Relaxed structures: GaAl4P2Sb3

Films of GaAl4P2Sb3 with (010) faces were cut to different thicknesses. Each has the bulk's composition, and bare surfaces. Indices refer to the conventional cell of the ordered crystal (Cm). The in-plane lattice was held at the bulk's, and all atoms relaxed.

GaAl4P2Sb3 (Cm), relaxed in PBEsol:
{"group": "Cm", "cell": {"a": 13.711, "b": 4.157, "c": 10.16, "beta": 119.62}, "sites": [["Al", "2a", 0.1216, 0.5, 0.4259], ["Al", "2a", 0.1812, 0, 0.7762], ["Al", "2a", 0.2997, 0.5, 0.2195], ["Al", "2a", 0.4035, 0, 0.58], ["Ga", "2a", 0.4926, 0.5, 0.9988], ["P", "2a", 0.0967, 0.5, 0.6438], ["P", "2a", 0.3081, 0.5, 0.4589], ["Sb", "2a", 0.0076, 0, 0.2659], ["Sb", "2a", 0.1981, 0, 0.0482], ["Sb", "2a", 0.3909, 0, 0.8328]]}

GaAl4P2Sb3 (Cm), relaxed in r2SCAN:
{"group": "Cm", "cell": {"a": 13.752, "b": 4.165, "c": 10.194, "beta": 119.56}, "sites": [["Al", "2a", 0.1211, 0.5, 0.4253], ["Al", "2a", 0.1816, 0, 0.7768], ["Al", "2a", 0.2999, 0.5, 0.2193], ["Al", "2a", 0.4035, 0, 0.5807], ["Ga", "2a", 0.493, 0.5, 0.9989], ["P", "2a", 0.0965, 0.5, 0.6436], ["P", "2a", 0.3077, 0.5, 0.4581], ["Sb", "2a", 0.0076, 0, 0.2655], ["Sb", "2a", 0.1982, 0, 0.0485], ["Sb", "2a", 0.3911, 0, 0.8334]]}

The (010) surface of GaAl4P2Sb3 (Cm), 4.2 Å film, relaxed in HSE06:
20
Lattice="12.4309 -0.006 0 -2.7883 9.7976 0 0 0 15.0786" pbc="T T F"
Sb 3.001 3.375 5.923
Sb 4.485 7.387 6.046
Sb -1.327 9.12 6.044
P 8.554 1.444 6.706
P 9.8 5.21 6.682
Al 3.264 0.988 7.042
Ga 4.676 5.002 7.15
Al -0.997 6.784 7.244
Al 6.031 9.044 7.417
Al 10.029 3.054 7.543
Al 2.419 7.956 7.536
Al 1.21 4.148 7.661
Al 6.613 1.882 7.835
Ga 12.285 0.1 7.929
Al 8.086 5.883 8.037
P 4.978 0.314 8.397
P 0.944 6.346 8.372
Sb -0.337 2.491 9.033
Sb 6.283 4.218 9.035
Sb 7.823 8.271 9.156

The (010) surface of GaAl4P2Sb3 (Cm), 4.2 Å film, relaxed in PBEsol:
20
Lattice="12.3904 0.0001 0 -2.7745 9.7735 0 0 0 15.0786" pbc="T T F"
Sb 3.015 3.366 5.966
Sb -1.269 9.101 6.036
Sb 4.446 7.357 6.06
P 8.509 1.443 6.64
P 9.79 5.2 6.6
Al 3.263 0.991 7.118
Ga 4.662 5 7.202
Al -0.995 6.766 7.261
Al 5.997 9.033 7.405
Al 9.969 3.055 7.515
Al 2.386 7.942 7.563
Al 1.189 4.146 7.673
Al 6.588 1.88 7.818
Ga 12.245 0.113 7.877
Al 8.071 5.877 7.961
P 0.926 6.33 8.438
P 4.982 0.313 8.478
Sb -0.362 2.471 9.018
Sb 6.313 4.214 9.042
Sb 7.823 8.253 9.113

The (010) surface of GaAl4P2Sb3 (Cm), 4.2 Å film, relaxed in r2SCAN:
20
Lattice="12.4386 -0.0057 0 -2.7898 9.8049 0 0 0 15.0786" pbc="T T F"
Sb 3.008 3.379 5.917
Sb 4.497 7.389 6.05
Sb -1.341 9.13 6.046
P 8.562 1.445 6.724
P 9.804 5.213 6.696
Al 3.262 0.988 7.034
Ga 4.677 5.004 7.145
Al -1.001 6.792 7.242
Al 6.04 9.05 7.422
Al 10.04 3.057 7.547
Al 2.426 7.962 7.531
Al 1.216 4.151 7.656
Al 6.613 1.886 7.837
Ga 12.291 0.099 7.934
Al 8.086 5.888 8.044
P 4.979 0.313 8.383
P 0.948 6.351 8.354
Sb -0.328 2.49 9.029
Sb 6.273 4.225 9.033
Sb 7.833 8.279 9.161

The (010) surface of GaAl4P2Sb3 (Cm), 6.2 Å film, relaxed in HSE06:
30
Lattice="12.4309 -0.006 0 -2.7883 9.7976 0 0 0 17.1572" pbc="T T F"
Sb 2.707 3.403 6.147
Sb -1.282 9.124 6.13
Sb 3.932 7.546 6.158
P 8.217 1.559 6.481
P 9.752 5.292 6.478
Ga 4.582 5.092 6.81
Al 3.405 0.97 6.934
Al 5.914 9.128 6.9
Al 9.976 3.022 6.962
Al -0.847 6.657 6.968
P 5.018 0.417 8.579
Al 7.069 1.769 8.579
Sb -0.464 2.363 8.579
Al 1.646 3.993 8.579
Sb 6.395 4.348 8.579
Al 8.694 5.713 8.579
P 0.851 6.278 8.579
Al 2.73 7.854 8.579
Sb 7.806 8.271 8.579
Ga -2.34 9.637 8.579
Al 3.405 0.97 10.223
Al 9.976 3.022 10.195
Al -0.847 6.657 10.19
Ga 4.582 5.092 10.348
Al 5.914 9.128 10.257
P 8.217 1.559 10.676
P 9.752 5.292 10.68
Sb 2.707 3.403 11.01
Sb 3.932 7.546 11
Sb -1.282 9.124 11.027

The (010) surface of GaAl4P2Sb3 (Cm), 6.2 Å film, relaxed in PBEsol:
30
Lattice="12.3904 0.0001 0 -2.7745 9.7735 0 0 0 17.1572" pbc="T T F"
Sb 2.687 3.401 6.141
Sb -1.285 9.105 6.12
Sb 3.913 7.531 6.156
P 8.175 1.565 6.465
P 9.716 5.285 6.458
Ga 4.553 5.086 6.833
Al 5.89 9.113 6.93
Al 3.383 0.971 6.953
Al 9.936 3.019 6.988
Al -0.845 6.642 6.978
P 5.011 0.412 8.579
Al 7.06 1.756 8.579
Sb -0.437 2.35 8.579
Al 1.671 3.993 8.579
Sb 6.382 4.34 8.579
Al 8.701 5.691 8.579
P 0.86 6.268 8.579
Al 2.736 7.83 8.579
Sb 7.814 8.254 8.579
Ga -2.279 9.605 8.579
Al 3.383 0.971 10.205
Al 9.936 3.019 10.169
Al -0.845 6.642 10.179
Al 5.89 9.113 10.227
Ga 4.553 5.086 10.324
P 8.175 1.565 10.692
P 9.716 5.285 10.699
Sb 2.687 3.401 11.016
Sb 3.913 7.531 11.002
Sb -1.285 9.105 11.037

The (010) surface of GaAl4P2Sb3 (Cm), 6.2 Å film, relaxed in r2SCAN:
30
Lattice="12.4386 -0.0057 0 -2.7898 9.8049 0 0 0 17.1572" pbc="T T F"
Sb 2.713 3.411 6.144
Sb -1.283 9.132 6.129
Sb 3.935 7.549 6.155
P 8.223 1.562 6.483
P 9.764 5.291 6.479
Ga 4.58 5.099 6.81
Al 3.41 0.972 6.927
Al 5.916 9.136 6.894
Al 9.985 3.021 6.957
Al -0.844 6.661 6.96
P 5.017 0.419 8.579
Al 7.067 1.773 8.579
Sb -0.461 2.358 8.579
Al 1.647 4 8.579
Sb 6.39 4.357 8.579
Al 8.701 5.712 8.579
P 0.848 6.285 8.579
Al 2.727 7.861 8.579
Sb 7.81 8.275 8.579
Ga -2.341 9.638 8.579
Al 3.41 0.972 10.23
Al 9.985 3.021 10.2
Al -0.844 6.661 10.197
Ga 4.58 5.099 10.348
Al 5.916 9.136 10.263
P 8.223 1.562 10.674
P 9.764 5.291 10.678
Sb 2.713 3.411 11.013
Sb 3.935 7.549 11.002
Sb -1.283 9.132 11.028

The (010) surface of GaAl4P2Sb3 (Cm), 8.3 Å film, relaxed in HSE06:
40
Lattice="12.4309 -0.006 0 -2.7883 9.7976 0 0 0 19.2359" pbc="T T F"
Sb 3.907 7.493 6.104
Sb -1.217 9.149 6.066
Sb 2.726 3.385 6.159
P 8.188 1.546 6.483
P 9.726 5.335 6.475
Ga 4.553 5.081 6.931
Al 5.828 9.11 6.935
Al 9.877 3.076 7.04
Al 3.36 0.987 7.111
Al -0.928 6.724 7.099
Ga -2.529 9.764 8.312
Al 7.032 1.731 8.532
Al 1.529 4.06 8.465
Al 8.601 5.76 8.494
Al 2.66 7.835 8.462
Sb 7.729 8.292 8.55
Sb -0.588 2.453 8.616
P 5.004 0.402 8.698
Sb 6.38 4.312 8.655
P 0.763 6.325 8.683
P 9.826 5.298 10.538
P 8.372 1.423 10.553
Sb 4.233 7.349 10.62
Sb -1.229 9.214 10.581
Al 3.78 0.864 10.741
Sb 2.908 3.396 10.686
Al -0.578 6.633 10.703
Al 10.27 2.933 10.773
Al 6.35 8.956 10.771
Ga 5.081 4.862 10.923
Al 6.681 1.823 12.137
Al 8.181 5.882 12.125
Al 2.267 7.978 12.196
Ga 12.163 0.179 12.305
Al 1.007 4.214 12.301
P 4.904 0.439 12.761
P 0.579 6.448 12.752
Sb 11.516 2.591 13.132
Sb 7.547 8.281 13.077
Sb 6.393 4.247 13.17

The (010) surface of GaAl4P2Sb3 (Cm), 8.3 Å film, relaxed in PBEsol:
40
Lattice="12.3904 0.0001 0 -2.7745 9.7735 0 0 0 19.2359" pbc="T T F"
Sb 3.878 7.474 6.112
Sb -1.201 9.124 6.052
Sb 2.714 3.374 6.166
P 9.695 5.332 6.446
P 8.146 1.555 6.462
Ga 4.519 5.076 6.967
Al 5.793 9.098 6.961
Al 9.831 3.08 7.062
Al -0.928 6.711 7.12
Al 3.335 0.982 7.15
Ga -2.492 9.738 8.297
Al 7.012 1.725 8.524
Al 1.544 4.058 8.477
Al 8.591 5.747 8.478
Al 2.659 7.811 8.479
Sb 7.725 8.278 8.541
Sb -0.569 2.443 8.612
P 4.998 0.397 8.719
Sb 6.364 4.307 8.665
P 0.767 6.313 8.703
P 8.35 1.426 10.533
P 9.806 5.284 10.517
Sb 4.239 7.329 10.624
Sb -1.218 9.193 10.571
Sb 2.917 3.391 10.695
Al -0.57 6.612 10.711
Al 3.783 0.861 10.758
Al 10.242 2.924 10.757
Al 6.352 8.945 10.759
Ga 5.09 4.851 10.938
Al 6.655 1.824 12.116
Al 8.143 5.868 12.085
Al 2.249 7.967 12.174
Ga 12.102 0.189 12.269
Al 0.985 4.211 12.275
P 4.887 0.446 12.79
P 0.563 6.442 12.774
Sb 11.46 2.587 13.124
Sb 7.522 8.261 13.069
Sb 6.381 4.237 13.184

The (010) surface of GaAl4P2Sb3 (Cm), 8.3 Å film, relaxed in r2SCAN:
40
Lattice="12.4386 -0.0057 0 -2.7898 9.8049 0 0 0 19.2359" pbc="T T F"
Sb 3.906 7.497 6.109
Sb -1.225 9.158 6.071
Sb 2.729 3.393 6.161
P 8.193 1.55 6.482
P 9.738 5.336 6.477
Ga 4.553 5.087 6.925
Al 5.833 9.12 6.919
Al 9.888 3.075 7.024
Al 3.368 0.986 7.096
Al -0.922 6.728 7.087
Ga -2.528 9.767 8.324
Al 7.032 1.734 8.53
Al 1.53 4.065 8.473
Al 8.607 5.764 8.492
Al 2.661 7.841 8.472
Sb 7.734 8.299 8.536
Sb -0.587 2.449 8.603
Sb 6.38 4.319 8.642
P 5.004 0.403 8.693
P 0.761 6.331 8.682
P 9.828 5.303 10.542
P 8.375 1.426 10.553
Sb 4.238 7.349 10.633
Sb -1.234 9.224 10.594
Al 3.783 0.864 10.744
Sb 2.909 3.399 10.7
Al -0.583 6.639 10.706
Al 10.275 2.935 10.764
Al 6.354 8.965 10.763
Ga 5.086 4.862 10.912
Al 6.693 1.822 12.149
Al 8.193 5.886 12.14
Al 2.273 7.98 12.212
Ga 12.167 0.182 12.311
Al 1.009 4.22 12.317
P 4.914 0.436 12.759
P 0.579 6.455 12.754
Sb 11.52 2.591 13.127
Sb 7.553 8.293 13.075
Sb 6.389 4.252 13.165
